Relaxed structures: Bi2Se2Te

In Bi2Se2Te, one Se atom in 14 was replaced by P or Cl. All runs used one cell of 35 atoms, in which the atoms and the lattice relaxed.

P substituting for Se in Bi2Se2Te (R-3m), 1 in 14, spin-polarized, relaxed in r2SCAN+D3(BJ) (our DFT code):
{"group": "R3", "cell": {"a": 11.166, "c": 29.677}, "sites": [["Bi", "3a", 0, 0, 0.025], ["Bi", "3a", 0, 0, 0.8339], ["Bi", "9b", 0.0458, 0.2276, 0.6866], ["Bi", "9b", 0.049, 0.2395, 0.5005], ["Bi", "9b", 0.1421, 0.7116, 0.8328], ["Bi", "9b", 0.1431, 0.7153, 0.0248], ["P", "3a", 0, 0, 0.6383], ["Se", "3a", 0, 0, 0.2177], ["Se", "9b", 0.0473, 0.2373, 0.8842], ["Se", "9b", 0.0499, 0.2386, 0.3066], ["Se", "9b", 0.1422, 0.7136, 0.64], ["Se", "9b", 0.1447, 0.7147, 0.2181], ["Te", "3a", 0, 0, 0.4289], ["Te", "9b", 0.0466, 0.2378, 0.0964], ["Te", "9b", 0.1423, 0.7142, 0.4288]]}

P substituting for Se in Bi2Se2Te (R-3m), 1 in 14, spin-polarized, relaxed in rVV10 (our DFT code):
{"group": "R3", "cell": {"a": 11.41, "c": 29.579}, "sites": [["Bi", "3a", 0, 0, 0.264], ["Bi", "3a", 0, 0, 0.4518], ["Bi", "9b", 0.0466, 0.2283, 0.1138], ["Bi", "9b", 0.049, 0.2394, 0.9304], ["Bi", "9b", 0.1422, 0.712, 0.2628], ["Bi", "9b", 0.1431, 0.7152, 0.4518], ["P", "3a", 0, 0, 0.065], ["Se", "3a", 0, 0, 0.649], ["Se", "9b", 0.0474, 0.2376, 0.3154], ["Se", "9b", 0.0496, 0.2384, 0.7327], ["Se", "9b", 0.1417, 0.713, 0.0658], ["Se", "9b", 0.1454, 0.7146, 0.6491], ["Te", "3a", 0, 0, 0.8575], ["Te", "9b", 0.0467, 0.2375, 0.525], ["Te", "9b", 0.1423, 0.714, 0.8575]]}

P substituting for Se in Bi2Se2Te (R-3m), 1 in 14, spin-polarized, relaxed in r2SCAN+rVV10 (our DFT code):
{"group": "R3", "cell": {"a": 11.174, "c": 29.683}, "sites": [["Bi", "3a", 0, 0, 0.0249], ["Bi", "3a", 0, 0, 0.8339], ["Bi", "9b", 0.0458, 0.2277, 0.6866], ["Bi", "9b", 0.049, 0.2395, 0.5005], ["Bi", "9b", 0.142, 0.7116, 0.8328], ["Bi", "9b", 0.1431, 0.7154, 0.0247], ["P", "3a", 0, 0, 0.6382], ["Se", "3a", 0, 0, 0.2179], ["Se", "9b", 0.0474, 0.2374, 0.8843], ["Se", "9b", 0.0498, 0.2385, 0.3065], ["Se", "9b", 0.1422, 0.7135, 0.6398], ["Se", "9b", 0.1447, 0.7146, 0.2182], ["Te", "3a", 0, 0, 0.4289], ["Te", "9b", 0.0466, 0.2378, 0.0964], ["Te", "9b", 0.1424, 0.7142, 0.4288]]}

P substituting for Se in Bi2Se2Te (R-3m), 1 in 14, spin-polarized, relaxed in LDA (CP2K):
{"group": "R3", "cell": {"a": 11.087, "c": 28.554}, "sites": [["Bi", "3a", 0, 0, 0.6913], ["Bi", "3a", 0, 0, 0.8785], ["Bi", "9b", 0.045, 0.8084, 0.5463], ["Bi", "9b", 0.0486, 0.8097, 0.358], ["Bi", "9b", 0.143, 0.4274, 0.8787], ["Bi", "9b", 0.1514, 0.438, 0.6962], ["P", "3a", 0, 0, 0.0805], ["Se", "3a", 0, 0, 0.492], ["Se", "9b", 0.0464, 0.8083, 0.7457], ["Se", "9b", 0.0478, 0.8128, 0.1583], ["Se", "9b", 0.1434, 0.4289, 0.4921], ["Se", "9b", 0.1445, 0.4286, 0.0788], ["Te", "3a", 0, 0, 0.2852], ["Te", "9b", 0.0473, 0.8091, 0.952], ["Te", "9b", 0.1416, 0.429, 0.2846]]}

Cl substituting for Se in Bi2Se2Te (R-3m), 1 in 14, relaxed in r2SCAN+D3(BJ) (our DFT code):
{"group": "R3", "cell": {"a": 11.296, "c": 29.643}, "sites": [["Bi", "3a", 0, 0, 0.0215], ["Bi", "3a", 0, 0, 0.8321], ["Bi", "9b", 0.0482, 0.2365, 0.4991], ["Bi", "9b", 0.0498, 0.2511, 0.694], ["Bi", "9b", 0.1404, 0.7106, 0.0229], ["Bi", "9b", 0.1423, 0.7172, 0.8347], ["Cl", "3a", 0, 0, 0.6456], ["Se", "3a", 0, 0, 0.2161], ["Se", "9b", 0.0443, 0.2375, 0.3076], ["Se", "9b", 0.0489, 0.2386, 0.8825], ["Se", "9b", 0.1433, 0.7164, 0.6405], ["Se", "9b", 0.1441, 0.714, 0.2158], ["Te", "3a", 0, 0, 0.4283], ["Te", "9b", 0.0462, 0.2371, 0.0932], ["Te", "9b", 0.1424, 0.7139, 0.4284]]}

Cl substituting for Se in Bi2Se2Te (R-3m), 1 in 14, relaxed in rVV10 (our DFT code):
{"group": "R3", "cell": {"a": 11.527, "c": 29.452}, "sites": [["Bi", "3a", 0, 0, 0.0198], ["Bi", "3a", 0, 0, 0.8337], ["Bi", "9b", 0.0478, 0.2362, 0.5009], ["Bi", "9b", 0.0497, 0.2502, 0.6925], ["Bi", "9b", 0.1407, 0.7108, 0.0211], ["Bi", "9b", 0.1424, 0.7173, 0.8363], ["Cl", "3a", 0, 0, 0.6434], ["Se", "3a", 0, 0, 0.219], ["Se", "9b", 0.045, 0.2379, 0.3044], ["Se", "9b", 0.0486, 0.2384, 0.8856], ["Se", "9b", 0.1431, 0.7165, 0.6374], ["Se", "9b", 0.1439, 0.7143, 0.2189], ["Te", "3a", 0, 0, 0.4283], ["Te", "9b", 0.0458, 0.2371, 0.0931], ["Te", "9b", 0.1424, 0.714, 0.4283]]}

Cl substituting for Se in Bi2Se2Te (R-3m), 1 in 14, relaxed in r2SCAN+rVV10 (our DFT code):
{"group": "R3", "cell": {"a": 11.299, "c": 29.638}, "sites": [["Bi", "3a", 0, 0, 0.6929], ["Bi", "3a", 0, 0, 0.8821], ["Bi", "9b", 0.0439, 0.8071, 0.3581], ["Bi", "9b", 0.0505, 0.809, 0.5462], ["Bi", "9b", 0.1321, 0.4156, 0.687], ["Bi", "9b", 0.1449, 0.4301, 0.8818], ["Cl", "3a", 0, 0, 0.0688], ["Se", "3a", 0, 0, 0.498], ["Se", "9b", 0.0474, 0.8107, 0.165], ["Se", "9b", 0.0496, 0.8099, 0.7406], ["Se", "9b", 0.1401, 0.4291, 0.0736], ["Se", "9b", 0.1436, 0.4282, 0.4982], ["Te", "3a", 0, 0, 0.286], ["Te", "9b", 0.0473, 0.8092, 0.9525], ["Te", "9b", 0.1426, 0.4295, 0.2877]]}

Cl substituting for Se in Bi2Se2Te (R-3m), 1 in 14, relaxed in HSE06+D3(BJ) (our DFT code):
{"group": "R3", "cell": {"a": 11.125, "c": 28.644}, "sites": [["Bi", "3a", 0, 0, 0.6941], ["Bi", "3a", 0, 0, 0.8807], ["Bi", "9b", 0.0437, 0.8071, 0.3592], ["Bi", "9b", 0.0501, 0.809, 0.5452], ["Bi", "9b", 0.1323, 0.4158, 0.6883], ["Bi", "9b", 0.1448, 0.4299, 0.8805], ["Cl", "3a", 0, 0, 0.0713], ["Se", "3a", 0, 0, 0.4952], ["Se", "9b", 0.0478, 0.8107, 0.1622], ["Se", "9b", 0.0496, 0.8102, 0.7436], ["Se", "9b", 0.1403, 0.4293, 0.0765], ["Se", "9b", 0.1434, 0.4283, 0.4954], ["Te", "3a", 0, 0, 0.2862], ["Te", "9b", 0.0472, 0.809, 0.9525], ["Te", "9b", 0.1433, 0.4295, 0.2875]]}

Cl substituting for Se in Bi2Se2Te (R-3m), 1 in 14, relaxed in LDA (CP2K):
{"group": "R3", "cell": {"a": 11.189, "c": 28.492}, "sites": [["Bi", "3a", 0, 0, 0.6945], ["Bi", "3a", 0, 0, 0.8799], ["Bi", "9b", 0.0441, 0.8075, 0.3601], ["Bi", "9b", 0.0509, 0.8094, 0.5444], ["Bi", "9b", 0.1332, 0.4165, 0.689], ["Bi", "9b", 0.145, 0.4301, 0.8795], ["Cl", "3a", 0, 0, 0.0738], ["Se", "3a", 0, 0, 0.493], ["Se", "9b", 0.0479, 0.8099, 0.1601], ["Se", "9b", 0.0495, 0.8102, 0.7456], ["Se", "9b", 0.1403, 0.429, 0.0787], ["Se", "9b", 0.1434, 0.4289, 0.493], ["Te", "3a", 0, 0, 0.2861], ["Te", "9b", 0.0475, 0.8092, 0.9527], ["Te", "9b", 0.143, 0.4291, 0.2878]]}
